Relaxed structures: Mg2SiO4

In Mg2SiO4, one Mg atom in 8 (site 1 of 3) was replaced by Ti or Mn. All runs used one cell of 28 atoms, in which the atoms and the lattice relaxed.

Ti substituting for Mg (site 1 of 3) in Mg2SiO4 (Imma), 1 in 8, spin-polarized, relaxed in HSE06:
{"group": "C2/m", "cell": {"a": 14.078, "b": 5.728, "c": 8.312, "beta": 125.16}, "sites": [["Mg", "2d", 0, 0.5, 0.5], ["Mg", "4i", 0.2489, 0.5, 0.7215], ["Mg", "8j", 0.1275, 0.2489, 0.878], ["O", "4i", 0.0092, 0.5, 0.2553], ["O", "4i", 0.0124, 0, 0.2757], ["O", "4i", 0.2498, 0.5, 0.9669], ["O", "4i", 0.2499, 0.5, 0.468], ["O", "8j", 0.1235, 0.2392, 0.6175], ["O", "8j", 0.1256, 0.2656, 0.1364], ["Si", "4i", 0.1212, 0, 0.5076], ["Si", "4i", 0.1212, 0.5, 0.243], ["Ti", "2a", 0, 0, 0]]}

Ti substituting for Mg (site 1 of 3) in Mg2SiO4 (Imma), 1 in 8, spin-polarized, relaxed in PBEsol:
{"group": "C2/m", "cell": {"a": 14.084, "b": 5.747, "c": 8.309, "beta": 125.11}, "sites": [["Mg", "2d", 0, 0.5, 0.5], ["Mg", "4i", 0.2498, 0, 0.2774], ["Mg", "8j", 0.1275, 0.2485, 0.8782], ["O", "4i", 0.0075, 0.5, 0.2557], ["O", "4i", 0.0134, 0, 0.2732], ["O", "4i", 0.2488, 0.5, 0.4681], ["O", "4i", 0.2497, 0.5, 0.9673], ["O", "8j", 0.1236, 0.2646, 0.1346], ["O", "8j", 0.1239, 0.2394, 0.6183], ["Si", "4i", 0.1195, 0.5, 0.2422], ["Si", "4i", 0.1218, 0, 0.5077], ["Ti", "2a", 0, 0, 0]]}

Ti substituting for Mg (site 1 of 3) in Mg2SiO4 (Imma), 1 in 8, spin-polarized, relaxed in r2SCAN:
{"group": "C2/m", "cell": {"a": 14.071, "b": 5.729, "c": 8.308, "beta": 125.08}, "sites": [["Mg", "2d", 0, 0.5, 0.5], ["Mg", "4i", 0.249, 0.5, 0.7219], ["Mg", "8j", 0.1274, 0.2487, 0.878], ["O", "4i", 0.0087, 0.5, 0.2553], ["O", "4i", 0.0125, 0, 0.2759], ["O", "4i", 0.2497, 0.5, 0.4687], ["O", "4i", 0.2498, 0.5, 0.9675], ["O", "8j", 0.1237, 0.2395, 0.6178], ["O", "8j", 0.1255, 0.2654, 0.1366], ["Si", "4i", 0.1211, 0.5, 0.2436], ["Si", "4i", 0.1214, 0, 0.5077], ["Ti", "2a", 0, 0, 0]]}

Ti substituting for Mg (site 1 of 3) in Mg2SiO4 (Imma), 1 in 8, spin-polarized, relaxed in r2SCAN+rVV10:
{"group": "C2/m", "cell": {"a": 14.039, "b": 5.718, "c": 8.282, "beta": 125.04}, "sites": [["Mg", "2d", 0, 0.5, 0.5], ["Mg", "4i", 0.249, 0.5, 0.7221], ["Mg", "8j", 0.1274, 0.2487, 0.8781], ["O", "4i", 0.0085, 0.5, 0.2553], ["O", "4i", 0.0122, 0, 0.2754], ["O", "4i", 0.2498, 0.5, 0.4694], ["O", "4i", 0.2498, 0.5, 0.9681], ["O", "8j", 0.1238, 0.2398, 0.618], ["O", "8j", 0.1256, 0.2652, 0.1366], ["Si", "4i", 0.1211, 0.5, 0.2438], ["Si", "4i", 0.1213, 0, 0.5076], ["Ti", "2a", 0, 0, 0]]}

Mn substituting for Mg (site 1 of 3) in Mg2SiO4 (Imma), 1 in 8, spin-polarized, relaxed in HSE06:
{"group": "C2/m", "cell": {"a": 14.096, "b": 5.741, "c": 8.306, "beta": 125.53}, "sites": [["Mg", "2d", 0, 0.5, 0.5], ["Mg", "4i", 0.25, 0, 0.2789], ["Mg", "8j", 0.1279, 0.2503, 0.8771], ["Mn", "2a", 0, 0, 0], ["O", "4i", 0.0099, 0, 0.2733], ["O", "4i", 0.0103, 0.5, 0.2548], ["O", "4i", 0.2492, 0, 0.5319], ["O", "4i", 0.2494, 0, 0.0334], ["O", "8j", 0.1232, 0.2394, 0.6166], ["O", "8j", 0.1262, 0.2663, 0.134], ["Si", "4i", 0.1203, 0, 0.5069], ["Si", "4i", 0.1215, 0.5, 0.2402]]}

Mn substituting for Mg (site 1 of 3) in Mg2SiO4 (Imma), 1 in 8, spin-polarized, relaxed in PBEsol:
{"group": "C2/m", "cell": {"a": 14.098, "b": 5.753, "c": 8.314, "beta": 125.48}, "sites": [["Mg", "2d", 0, 0.5, 0.5], ["Mg", "4i", 0.2494, 0, 0.2785], ["Mg", "8j", 0.1276, 0.25, 0.8773], ["Mn", "2a", 0, 0, 0], ["O", "4i", 0.0092, 0.5, 0.2551], ["O", "4i", 0.0098, 0, 0.272], ["O", "4i", 0.2494, 0, 0.0331], ["O", "4i", 0.2497, 0, 0.5313], ["O", "8j", 0.1235, 0.2402, 0.6174], ["O", "8j", 0.1253, 0.2652, 0.133], ["Si", "4i", 0.1203, 0, 0.5069], ["Si", "4i", 0.1207, 0.5, 0.2399]]}

Mn substituting for Mg (site 1 of 3) in Mg2SiO4 (Imma), 1 in 8, spin-polarized, relaxed in r2SCAN:
{"group": "C2/m", "cell": {"a": 14.085, "b": 5.743, "c": 8.297, "beta": 125.47}, "sites": [["Mg", "2d", 0, 0.5, 0.5], ["Mg", "4i", 0.2498, 0, 0.2785], ["Mg", "8j", 0.1278, 0.2502, 0.8771], ["Mn", "2a", 0, 0, 0], ["O", "4i", 0.0098, 0, 0.273], ["O", "4i", 0.0099, 0.5, 0.2549], ["O", "4i", 0.2493, 0, 0.5313], ["O", "4i", 0.2494, 0, 0.0327], ["O", "8j", 0.1234, 0.2396, 0.6168], ["O", "8j", 0.1261, 0.2661, 0.134], ["Si", "4i", 0.1204, 0, 0.5069], ["Si", "4i", 0.1213, 0.5, 0.2405]]}

Mn substituting for Mg (site 1 of 3) in Mg2SiO4 (Imma), 1 in 8, spin-polarized, relaxed in r2SCAN+rVV10:
{"group": "C2/m", "cell": {"a": 14.053, "b": 5.732, "c": 8.271, "beta": 125.43}, "sites": [["Mg", "2d", 0, 0.5, 0.5], ["Mg", "4i", 0.2498, 0, 0.2782], ["Mg", "8j", 0.1278, 0.2502, 0.8772], ["Mn", "2a", 0, 0, 0], ["O", "4i", 0.0095, 0, 0.2725], ["O", "4i", 0.0096, 0.5, 0.2549], ["O", "4i", 0.2493, 0, 0.5306], ["O", "4i", 0.2494, 0, 0.0322], ["O", "8j", 0.1234, 0.24, 0.6169], ["O", "8j", 0.1262, 0.2659, 0.1339], ["Si", "4i", 0.1204, 0, 0.5067], ["Si", "4i", 0.1213, 0.5, 0.2407]]}
